Monoclinic SrMg2Zr3N6 from first principles

SrMg2Zr3N6 was built from SrZrN2 (R-3m) by replacing 66.7% of the Sr by Mg in an ordered pattern.

The geometry is from r2SCAN (VASP, 520 eV cutoff) under symmetry constraints. Single-point runs followed with the hybrid HSE06 (Quantum ESPRESSO). Values from PBEsol (VASP) follow a separate relaxation.

Computing times, on virtual CPUs of a shared Intel Xeon server
Method | k-points | One run
r2SCAN (VASP) | 5×5×5 | not given
PBEsol (VASP) | 5×5×5 | not given
SCAN (VASP) | 5×5×5 | not given
mTASK (VASP) | 5×5×5 | not given
HSE06 (Quantum ESPRESSO) | 3×3×3 | 19 min on 16 CPUs
M06-SX (VASP) | 3×3×3 | not given
One run is the wall time to compute the 12-atom cell from scratch, at fixed geometry with those k-points, plus any analysis of its bands, orbitals and charges, which differs between methods.

The HSE06 k-mesh misses a band edge, which was reached by a step of 0.50 eV along the r2SCAN bands. The thermal expansion is from quasi-harmonic theory to first order, for the perfect crystal. Against 74 measured crystals, r2SCAN's mean coefficient was typically 10% off, and one time in ten 30% or more. PBEsol's was no worse, at 9% and 21%. The phonons were computed in supercells, with k-meshes of their own. The learned potential's expansion is only a rough guide: typically 10% off PBEsol's, and at times a third or more.

Monoclinic, C2/m (No. 12), with a = 5.700 Å, b = 9.868 Å, c = 5.758 Å, β = 109.3°
N 8j (0.267, 0.326, 0.278), 4i (0.245, 0, 0.278)
Mg 4g (0, 0.166, 0)
Sr 2b (0, 1/2, 0)
Zr 2c (0, 0, 1/2), 4h (0, 0.331, 1/2)

Property | Method and value
Band gap (eV) | r2SCAN gives 1.15, HSE06 gives 1.75, PBEsol gives 0.71
Formation energy (eV/atom) | r2SCAN gives −1.545, PBEsol gives −1.437
Volume per atom (Å³) | r2SCAN gives 12.74, PBEsol gives 12.54
Mean linear thermal expansion coefficient at 300 K (10⁻⁶/K) | r2SCAN gives 11.9, PBEsol gives 11.1

In r2SCAN the gap is indirect; the valence edge is mainly N p; the conduction edge is mainly Zr d.

At 0 K, r2SCAN finds no imaginary vibration at the zone centre. Its r2SCAN energy of mixing from SrZrN2 and MgZrN2 in the R-3m structure is +93 meV/atom.